Relaxed structures: Ca2Pt4AuSn3

One point defect at a time was put into Ca2Pt4AuSn3: Ca-on-Sn antisite (5-fold site); Pt vacancy (site 1 of 3). The perfect cell has 30 atoms. Its lattice was held, and the atoms relaxed.

Ca2Pt4AuSn3 (P-4m2), relaxed in r2SCAN:
{"group": "P-4m2", "cell": {"a": 4.146, "c": 12.354}, "sites": [["Au", "1c", 0.5, 0.5, 0.5], ["Ca", "2g", 0, 0.5, 0.2738], ["Pt", "1a", 0, 0, 0], ["Pt", "1b", 0.5, 0.5, 0], ["Pt", "2g", 0, 0.5, 0.655], ["Sn", "1d", 0, 0, 0.5], ["Sn", "2g", 0, 0.5, 0.8638]]}

Ca2Pt4AuSn3 (P-4m2), relaxed in PBEsol:
{"group": "P-4m2", "cell": {"a": 4.103, "c": 12.364}, "sites": [["Au", "1c", 0.5, 0.5, 0.5], ["Ca", "2g", 0, 0.5, 0.2748], ["Pt", "1a", 0, 0, 0], ["Pt", "1b", 0.5, 0.5, 0], ["Pt", "2g", 0, 0.5, 0.6545], ["Sn", "1d", 0, 0, 0.5], ["Sn", "2g", 0, 0.5, 0.8627]]}

Ca2Pt4AuSn3 (P-4m2), relaxed in r2SCAN+rVV10:
{"group": "P-4m2", "cell": {"a": 4.124, "c": 12.319}, "sites": [["Au", "1c", 0.5, 0.5, 0.5], ["Ca", "2g", 0, 0.5, 0.2728], ["Pt", "1a", 0, 0, 0], ["Pt", "1b", 0.5, 0.5, 0], ["Pt", "2g", 0, 0.5, 0.6547], ["Sn", "1d", 0, 0, 0.5], ["Sn", "2g", 0, 0.5, 0.8634]]}

A neutral Ca-on-Sn antisite (5-fold site) in Ca2Pt4AuSn3 (P-4m2), 30-atom cell, relaxed in r2SCAN:
30
Lattice="-4.1457 4.1457 0 -4.1457 -8.2914 0 0 0 12.3542" pbc="T T T"
Pt -4.144 -4.126 0.192
Pt -6.2 -2.071 0.193
Pt -2.091 2.071 0.193
Pt -4.147 4.126 0.192
Sn -2.17 -0.094 1.668
Sn -6.122 0.094 1.668
Sn -6.219 -4.146 1.81
Ca -4.146 -6.219 3.276
Ca -4.164 -2.081 3.396
Ca -4.127 2.081 3.396
Pt -2.109 -0.054 4.238
Pt -6.182 0.054 4.238
Pt -6.219 -4.146 4.376
Sn -4.062 -4.113 6.119
Au -6.135 -2.02 6.123
Sn -0.084 -0.033 6.119
Au -2.157 2.02 6.123
Au -2.073 -2.073 6.238
Sn -4.146 0 6.194
Pt -4.146 -6.219 7.875
Pt -4.154 -2.09 8.119
Pt -4.137 2.09 8.119
Ca -6.219 -4.146 8.619
Ca -2.164 -0.09 8.981
Ca -6.127 0.09 8.981
Ca -4.146 -6.219 10.673
Sn -4.279 -2.205 10.696
Sn -4.012 2.205 10.696
Pt -2.073 -2.073 12.23
Pt -4.146 0 12.219

A neutral Ca-on-Sn antisite (5-fold site) in Ca2Pt4AuSn3 (P-4m2), 30-atom cell, relaxed in PBEsol:
30
Lattice="-4.1033 4.1033 0 -4.1034 -8.2066 0 0 0 12.3639" pbc="T T T"
Pt -4.096 -4.094 0.181
Pt -6.147 -2.045 0.18
Pt -0.007 -0.01 0.181
Pt -2.06 2.045 0.18
Sn -2.154 -0.099 1.685
Sn -6.052 0.099 1.685
Sn -6.155 -4.103 1.807
Ca -4.103 -6.155 3.288
Ca -4.124 -2.063 3.418
Ca -4.083 2.062 3.418
Pt -6.121 0.048 4.252
Pt -2.085 -0.048 4.252
Pt -6.155 -4.103 4.365
Sn -4.034 -4.079 6.126
Au -6.081 -2.008 6.134
Sn -0.07 -0.024 6.126
Au -2.125 2.008 6.134
Au -2.052 -2.052 6.237
Sn -4.103 0 6.203
Pt -4.103 -6.155 7.897
Pt -4.11 -2.073 8.118
Pt -4.096 2.073 8.118
Ca -6.155 -4.103 8.636
Ca -2.14 -0.083 8.977
Ca -6.067 0.083 8.977
Ca -4.103 -6.155 10.663
Sn -4.236 -2.185 10.693
Sn -3.971 2.185 10.693
Pt -2.052 -2.052 12.239
Pt -4.103 0 12.229

A neutral Ca-on-Sn antisite (5-fold site) in Ca2Pt4AuSn3 (P-4m2), 30-atom cell, relaxed in r2SCAN+rVV10:
30
Lattice="-4.1242 4.1242 0 -4.1242 -8.2484 0 0 0 12.3188" pbc="T T T"
Pt -4.121 -4.108 0.192
Pt -6.171 -2.059 0.192
Pt -2.077 2.059 0.192
Pt -4.128 4.108 0.192
Sn -2.165 -0.099 1.666
Sn -6.083 0.099 1.666
Sn -6.186 -4.124 1.808
Ca -4.124 -6.186 3.258
Ca -4.144 -2.074 3.381
Ca -4.104 2.074 3.381
Pt -2.102 -0.053 4.227
Pt -6.147 0.053 4.227
Pt -6.186 -4.124 4.365
Sn -4.043 -4.094 6.102
Au -6.108 -2.01 6.108
Sn -0.082 -0.03 6.102
Au -2.14 2.01 6.108
Au -2.062 -2.062 6.216
Sn -4.124 0 6.18
Pt -4.124 -6.186 7.861
Pt -4.132 -2.08 8.089
Pt -4.117 2.08 8.089
Ca -6.186 -4.124 8.606
Ca -2.154 -0.09 8.972
Ca -6.095 0.09 8.972
Ca -4.124 -6.186 10.637
Sn -4.263 -2.2 10.658
Sn -3.985 2.2 10.658
Pt -2.062 -2.062 12.185
Pt -4.124 0 12.174

A neutral Pt vacancy (site 1 of 3) in Ca2Pt4AuSn3 (P-4m2), 30-atom cell, relaxed in r2SCAN:
{"group": "C222", "cell": {"a": 5.863, "b": 17.589, "c": 12.354}, "sites": [["Au", "2c", 0, 0.5, 0.5], ["Au", "4h", 0, 0.1657, 0.5], ["Ca", "4k", 0.25, 0.25, 0.2662], ["Ca", "8l", 0.2351, 0.4161, 0.7284], ["Pt", "2b", 0, 0.5, 0], ["Pt", "4g", 0, 0.17, 0], ["Pt", "4g", 0, 0.3386, 0], ["Pt", "4k", 0.25, 0.25, 0.6543], ["Pt", "8l", 0.2433, 0.0835, 0.3396], ["Sn", "2d", 0, 0, 0.5], ["Sn", "4h", 0, 0.3345, 0.5], ["Sn", "4k", 0.25, 0.25, 0.865], ["Sn", "8l", 0.2177, 0.0746, 0.1263]]}

A neutral Pt vacancy (site 1 of 3) in Ca2Pt4AuSn3 (P-4m2), 30-atom cell, relaxed in PBEsol:
{"group": "C222", "cell": {"a": 5.803, "b": 17.409, "c": 12.364}, "sites": [["Au", "2c", 0, 0.5, 0.5], ["Au", "4h", 0, 0.1659, 0.5], ["Ca", "4k", 0.25, 0.25, 0.2672], ["Ca", "8l", 0.2335, 0.4161, 0.7268], ["Pt", "2b", 0, 0.5, 0], ["Pt", "4g", 0, 0.1703, 0], ["Pt", "4g", 0, 0.3387, 0], ["Pt", "4k", 0.25, 0.25, 0.6537], ["Pt", "8l", 0.2415, 0.0833, 0.3401], ["Sn", "2d", 0, 0, 0.5], ["Sn", "4h", 0, 0.3346, 0.5], ["Sn", "4k", 0.25, 0.25, 0.8636], ["Sn", "8l", 0.215, 0.074, 0.1274]]}

A neutral Pt vacancy (site 1 of 3) in Ca2Pt4AuSn3 (P-4m2), 30-atom cell, relaxed in r2SCAN+rVV10:
{"group": "C222", "cell": {"a": 5.833, "b": 17.498, "c": 12.319}, "sites": [["Au", "2c", 0, 0.5, 0.5], ["Au", "4h", 0, 0.1658, 0.5], ["Ca", "4k", 0.25, 0.25, 0.2649], ["Ca", "8l", 0.2337, 0.4161, 0.729], ["Pt", "2b", 0, 0.5, 0], ["Pt", "4g", 0, 0.1701, 0], ["Pt", "4g", 0, 0.3388, 0], ["Pt", "4k", 0.25, 0.25, 0.654], ["Pt", "8l", 0.2425, 0.0835, 0.3398], ["Sn", "2d", 0, 0, 0.5], ["Sn", "4h", 0, 0.3346, 0.5], ["Sn", "4k", 0.25, 0.25, 0.8645], ["Sn", "8l", 0.2151, 0.0739, 0.1265]]}
